Relaxed structures: ReCl6

A uniaxial stress strained ReCl6 along [0001]. Positive strain is tensile. The atoms and the rest of the lattice relaxed, so that the only stress is the imposed one.

ReCl6 (R-3), spin-polarized, relaxed in r2SCAN+rVV10 (VASP):
{"group": "R-3", "cell": {"a": 5.93, "c": 16.242}, "sites": [["Cl", "18f", 0.0045, 0.3172, 0.0809], ["Re", "3a", 0, 0, 0]]}

ReCl6 (R-3), spin-polarized, relaxed in rev-vdW-DF2 (VASP):
{"group": "R-3", "cell": {"a": 5.936, "c": 16.239}, "sites": [["Cl", "18f", 0.0038, 0.6858, 0.0812], ["Re", "3a", 0, 0, 0]]}

ReCl6 (R-3), spin-polarized, relaxed in LDA (SIESTA) (doubtful):
{"group": "R-3", "cell": {"a": 5.733, "c": 15.697}, "sites": [["Cl", "18f", 0.0022, 0.6773, 0.0828], ["Re", "3a", 0, 0, 0]]}

ReCl6 (R-3), -1% uniaxial strain along [0001], spin-polarized, relaxed in r2SCAN+rVV10 (VASP):
{"group": "R-3", "cell": {"a": 5.941, "c": 16.081}, "sites": [["Cl", "18f", 0.0051, 0.6879, 0.0815], ["Re", "3a", 0, 0, 0]]}

ReCl6 (R-3), -1% uniaxial strain along [0001], spin-polarized, relaxed in rev-vdW-DF2 (VASP):
{"group": "R-3", "cell": {"a": 5.947, "c": 16.077}, "sites": [["Cl", "18f", 0.0044, 0.318, 0.0818], ["Re", "3a", 0, 0, 0]]}

ReCl6 (R-3), -1% uniaxial strain along [0001], spin-polarized, relaxed in LDA (SIESTA) (doubtful):
{"group": "R-3", "cell": {"a": 5.745, "c": 15.541}, "sites": [["Cl", "18f", 0.0026, 0.3247, 0.0834], ["Re", "3a", 0, 0, 0]]}

ReCl6 (R-3), -2% uniaxial strain along [0001], spin-polarized, relaxed in r2SCAN+rVV10 (VASP):
{"group": "R-3", "cell": {"a": 5.954, "c": 15.918}, "sites": [["Cl", "18f", 0.0058, 0.6886, 0.0821], ["Re", "3a", 0, 0, 0]]}

ReCl6 (R-3), -2% uniaxial strain along [0001], spin-polarized, relaxed in rev-vdW-DF2 (VASP):
{"group": "R-3", "cell": {"a": 5.959, "c": 15.914}, "sites": [["Cl", "18f", 0.0051, 0.687, 0.0824], ["Re", "3a", 0, 0, 0]]}

ReCl6 (R-3), -2% uniaxial strain along [0001], spin-polarized, relaxed in LDA (SIESTA) (doubtful):
{"group": "R-3", "cell": {"a": 5.759, "c": 15.384}, "sites": [["Cl", "18f", 0.0036, 0.6788, 0.084], ["Re", "3a", 0, 0, 0]]}

ReCl6 (R-3), -3% uniaxial strain along [0001], spin-polarized, relaxed in r2SCAN+rVV10 (VASP):
{"group": "R-3", "cell": {"a": 5.97, "c": 15.756}, "sites": [["Cl", "18f", 0.0066, 0.6895, 0.0827], ["Re", "3a", 0, 0, 0]]}

ReCl6 (R-3), -3% uniaxial strain along [0001], spin-polarized, relaxed in rev-vdW-DF2 (VASP):
{"group": "R-3", "cell": {"a": 5.975, "c": 15.752}, "sites": [["Cl", "18f", 0.0058, 0.3179, 0.083], ["Re", "3a", 0, 0, 0]]}

ReCl6 (R-3), -3% uniaxial strain along [0001], spin-polarized, relaxed in LDA (SIESTA) (doubtful):
{"group": "R-3", "cell": {"a": 5.775, "c": 15.227}, "sites": [["Cl", "18f", 0.0037, 0.3244, 0.0845], ["Re", "3a", 0, 0, 0]]}

ReCl6 (R-3), -3% uniaxial strain along [0001], other dimensions held, spin-polarized, relaxed in r2SCAN+rVV10 (VASP):
{"group": "R-3", "cell": {"a": 5.93, "c": 15.756}, "sites": [["Cl", "18f", 0.0058, 0.3185, 0.0827], ["Re", "3a", 0, 0, 0]]}

ReCl6 (R-3), -3% uniaxial strain along [0001], other dimensions held, spin-polarized, relaxed in rev-vdW-DF2 (VASP):
{"group": "R-3", "cell": {"a": 5.936, "c": 15.752}, "sites": [["Cl", "18f", 0.0049, 0.3193, 0.083], ["Re", "3a", 0, 0, 0]]}

ReCl6 (R-3), -3% uniaxial strain along [0001], other dimensions held, spin-polarized, relaxed in LDA (SIESTA) (doubtful):
{"group": "R-3", "cell": {"a": 5.732, "c": 15.227}, "sites": [["Cl", "18f", 0.0033, 0.6771, 0.0845], ["Re", "3a", 0, 0, 0]]}
